Cu5Ag4 (I4/m)

This crystal was derived from Pd5Au4 (I4/m) by replacing Au by Ag, then replacing Pd by Cu.

How was it computed?
VASP relaxed the cell in r2SCAN, with PBE PAW potentials (Cu, Ag), a 500 eV cutoff, Gaussian smearing of 0.1 eV. A copy was also relaxed with PBEsol (VASP) and the machine-learned potential SevenNet-l3i5.

Computing times, on virtual CPUs of a shared Intel Xeon server
Method | k-points | One run
r2SCAN (VASP) | 11×11×11 | not given
r2SCAN (GPAW) | 11×11×11 | 23 min on 8 CPUs
PBEsol (VASP) | 11×11×11 | not given
MS-PBEl (VASP) | 11×11×11 | not given
SevenNet-l3i5 | n/a | under 1 s on 1 CPU
One run is the wall time to compute the 9-atom cell from scratch, at fixed geometry with those k-points, plus any analysis of its bands, orbitals and charges, which differs between methods.

A machine-learned potential finds that this structure, once disturbed, distorts and gains at least 17 meV per atom. The density of states is a broadened average over interpolated bands, and can be 20% or more from the value at the Fermi level itself.

Where are the atoms?
The crystal is tetragonal (I4/m). Its primitive cell in extended XYZ format, in Å:
9
Lattice="0 0 -2.9444 4.6773 -4.6773 -1.4722 -4.6773 -4.6773 1.4722" pbc="T T T"
Cu 0 0 0
Cu -1.332 -1.617 -1.472
Cu 1.332 -7.738 -1.472
Cu 3.06 -3.345 -2.944
Cu -3.06 -6.009 0
Ag -1.662 -4.354 -1.472
Ag 1.662 -5 -1.472
Ag 0.323 -3.016 -2.944
Ag -0.323 -6.339 0

What does the calculation predict?
Method | Formation energy (eV/atom) | Volume per atom (Å³) | Density of states at E_F (states/eV per atom)
r2SCAN | 0.144 | 14.31 | 0.30
PBEsol | 0.129 | 13.93 | 0.32
SevenNet-l3i5 | 0.119 | 14.69 | n/a

It has no band gap in r2SCAN.

What is known of its stability?
At 0 K, SevenNet-l3i5 finds it unstable, with imaginary vibration at the zone centre (down to 36i cm⁻¹). In r2SCAN it is unstable against its elements.